Relaxed structures: ZrIr6Al

A uniaxial stress strained ZrIr6Al along [001]. Positive strain is tensile. The atoms and the rest of the lattice relaxed, so that the only stress is the imposed one.

ZrIr6Al (P4/mmm), -2% uniaxial strain along [001], relaxed in r2SCAN:
{"group": "P4/mmm", "cell": {"a": 3.95, "c": 7.544}, "sites": [["Al", "1b", 0, 0, 0.5], ["Ir", "1c", 0.5, 0.5, 0], ["Ir", "1d", 0.5, 0.5, 0.5], ["Ir", "4i", 0, 0.5, 0.2614], ["Zr", "1a", 0, 0, 0]]}

ZrIr6Al (P4/mmm), -2% uniaxial strain along [001], relaxed in PBEsol:
{"group": "P4/mmm", "cell": {"a": 3.929, "c": 7.525}, "sites": [["Al", "1b", 0, 0, 0.5], ["Ir", "1c", 0.5, 0.5, 0], ["Ir", "1d", 0.5, 0.5, 0.5], ["Ir", "4i", 0, 0.5, 0.2603], ["Zr", "1a", 0, 0, 0]]}

ZrIr6Al (P4/mmm), -2% uniaxial strain along [001], relaxed in r2SCAN+SOC:
{"group": "P4/mmm", "cell": {"a": 3.949, "c": 7.549}, "sites": [["Al", "1b", 0, 0, 0.5], ["Ir", "1c", 0.5, 0.5, 0], ["Ir", "1d", 0.5, 0.5, 0.5], ["Ir", "4i", 0, 0.5, 0.2613], ["Zr", "1a", 0, 0, 0]]}

ZrIr6Al (P4/mmm), -2% uniaxial strain along [001], relaxed in HSE06:
{"group": "P4/mmm", "cell": {"a": 3.93, "c": 7.528}, "sites": [["Al", "1b", 0, 0, 0.5], ["Ir", "1c", 0.5, 0.5, 0], ["Ir", "1d", 0.5, 0.5, 0.5], ["Ir", "4i", 0, 0.5, 0.2608], ["Zr", "1a", 0, 0, 0]]}

ZrIr6Al (P4/mmm), -1% uniaxial strain along [001], relaxed in r2SCAN:
{"group": "P4/mmm", "cell": {"a": 3.935, "c": 7.621}, "sites": [["Al", "1b", 0, 0, 0.5], ["Ir", "1c", 0.5, 0.5, 0], ["Ir", "1d", 0.5, 0.5, 0.5], ["Ir", "4i", 0, 0.5, 0.261], ["Zr", "1a", 0, 0, 0]]}

ZrIr6Al (P4/mmm), -1% uniaxial strain along [001], relaxed in PBEsol:
{"group": "P4/mmm", "cell": {"a": 3.914, "c": 7.601}, "sites": [["Al", "1b", 0, 0, 0.5], ["Ir", "1c", 0.5, 0.5, 0], ["Ir", "1d", 0.5, 0.5, 0.5], ["Ir", "4i", 0, 0.5, 0.2599], ["Zr", "1a", 0, 0, 0]]}

ZrIr6Al (P4/mmm), -1% uniaxial strain along [001], relaxed in r2SCAN+SOC:
{"group": "P4/mmm", "cell": {"a": 3.934, "c": 7.626}, "sites": [["Al", "1b", 0, 0, 0.5], ["Ir", "1c", 0.5, 0.5, 0], ["Ir", "1d", 0.5, 0.5, 0.5], ["Ir", "4i", 0, 0.5, 0.2608], ["Zr", "1a", 0, 0, 0]]}

ZrIr6Al (P4/mmm), -1% uniaxial strain along [001], relaxed in HSE06:
{"group": "P4/mmm", "cell": {"a": 3.915, "c": 7.604}, "sites": [["Al", "1b", 0, 0, 0.5], ["Ir", "1c", 0.5, 0.5, 0], ["Ir", "1d", 0.5, 0.5, 0.5], ["Ir", "4i", 0, 0.5, 0.2602], ["Zr", "1a", 0, 0, 0]]}

ZrIr6Al (P4/mmm), +1% uniaxial strain along [001], relaxed in r2SCAN:
{"group": "P4/mmm", "cell": {"a": 3.905, "c": 7.775}, "sites": [["Al", "1b", 0, 0, 0.5], ["Ir", "1c", 0.5, 0.5, 0], ["Ir", "1d", 0.5, 0.5, 0.5], ["Ir", "4i", 0, 0.5, 0.2602], ["Zr", "1a", 0, 0, 0]]}

ZrIr6Al (P4/mmm), +1% uniaxial strain along [001], relaxed in PBEsol:
{"group": "P4/mmm", "cell": {"a": 3.884, "c": 7.755}, "sites": [["Al", "1b", 0, 0, 0.5], ["Ir", "1c", 0.5, 0.5, 0], ["Ir", "1d", 0.5, 0.5, 0.5], ["Ir", "4i", 0, 0.5, 0.2592], ["Zr", "1a", 0, 0, 0]]}

ZrIr6Al (P4/mmm), +1% uniaxial strain along [001], relaxed in r2SCAN+SOC:
{"group": "P4/mmm", "cell": {"a": 3.905, "c": 7.78}, "sites": [["Al", "1b", 0, 0, 0.5], ["Ir", "1c", 0.5, 0.5, 0], ["Ir", "1d", 0.5, 0.5, 0.5], ["Ir", "4i", 0, 0.5, 0.26], ["Zr", "1a", 0, 0, 0]]}

ZrIr6Al (P4/mmm), +1% uniaxial strain along [001], relaxed in HSE06:
{"group": "P4/mmm", "cell": {"a": 3.886, "c": 7.758}, "sites": [["Al", "1b", 0, 0, 0.5], ["Ir", "1c", 0.5, 0.5, 0], ["Ir", "1d", 0.5, 0.5, 0.5], ["Ir", "4i", 0, 0.5, 0.2593], ["Zr", "1a", 0, 0, 0]]}

ZrIr6Al (P4/mmm), +2% uniaxial strain along [001], relaxed in r2SCAN:
{"group": "P4/mmm", "cell": {"a": 3.89, "c": 7.852}, "sites": [["Al", "1b", 0, 0, 0.5], ["Ir", "1c", 0.5, 0.5, 0], ["Ir", "1d", 0.5, 0.5, 0.5], ["Ir", "4i", 0, 0.5, 0.2599], ["Zr", "1a", 0, 0, 0]]}

ZrIr6Al (P4/mmm), +2% uniaxial strain along [001], relaxed in PBEsol:
{"group": "P4/mmm", "cell": {"a": 3.87, "c": 7.832}, "sites": [["Al", "1b", 0, 0, 0.5], ["Ir", "1c", 0.5, 0.5, 0], ["Ir", "1d", 0.5, 0.5, 0.5], ["Ir", "4i", 0, 0.5, 0.2588], ["Zr", "1a", 0, 0, 0]]}

ZrIr6Al (P4/mmm), +2% uniaxial strain along [001], relaxed in r2SCAN+SOC:
{"group": "P4/mmm", "cell": {"a": 3.89, "c": 7.857}, "sites": [["Al", "1b", 0, 0, 0.5], ["Ir", "1c", 0.5, 0.5, 0], ["Ir", "1d", 0.5, 0.5, 0.5], ["Ir", "4i", 0, 0.5, 0.2597], ["Zr", "1a", 0, 0, 0]]}

ZrIr6Al (P4/mmm), +2% uniaxial strain along [001], relaxed in HSE06:
{"group": "P4/mmm", "cell": {"a": 3.873, "c": 7.835}, "sites": [["Al", "1b", 0, 0, 0.5], ["Ir", "1c", 0.5, 0.5, 0], ["Ir", "1d", 0.5, 0.5, 0.5], ["Ir", "4i", 0, 0.5, 0.2591], ["Zr", "1a", 0, 0, 0]]}

ZrIr6Al (P4/mmm), +2% uniaxial strain along [001], other dimensions held, relaxed in r2SCAN:
{"group": "P4/mmm", "cell": {"a": 3.92, "c": 7.852}, "sites": [["Al", "1b", 0, 0, 0.5], ["Ir", "1c", 0.5, 0.5, 0], ["Ir", "1d", 0.5, 0.5, 0.5], ["Ir", "4i", 0, 0.5, 0.2601], ["Zr", "1a", 0, 0, 0]]}

ZrIr6Al (P4/mmm), +2% uniaxial strain along [001], other dimensions held, relaxed in PBEsol:
{"group": "P4/mmm", "cell": {"a": 3.899, "c": 7.832}, "sites": [["Al", "1b", 0, 0, 0.5], ["Ir", "1c", 0.5, 0.5, 0], ["Ir", "1d", 0.5, 0.5, 0.5], ["Ir", "4i", 0, 0.5, 0.259], ["Zr", "1a", 0, 0, 0]]}

ZrIr6Al (P4/mmm), +2% uniaxial strain along [001], other dimensions held, relaxed in r2SCAN+SOC:
{"group": "P4/mmm", "cell": {"a": 3.919, "c": 7.857}, "sites": [["Al", "1b", 0, 0, 0.5], ["Ir", "1c", 0.5, 0.5, 0], ["Ir", "1d", 0.5, 0.5, 0.5], ["Ir", "4i", 0, 0.5, 0.2599], ["Zr", "1a", 0, 0, 0]]}

ZrIr6Al (P4/mmm), +2% uniaxial strain along [001], other dimensions held, relaxed in HSE06:
{"group": "P4/mmm", "cell": {"a": 3.9, "c": 7.835}, "sites": [["Al", "1b", 0, 0, 0.5], ["Ir", "1c", 0.5, 0.5, 0], ["Ir", "1d", 0.5, 0.5, 0.5], ["Ir", "4i", 0, 0.5, 0.2592], ["Zr", "1a", 0, 0, 0]]}
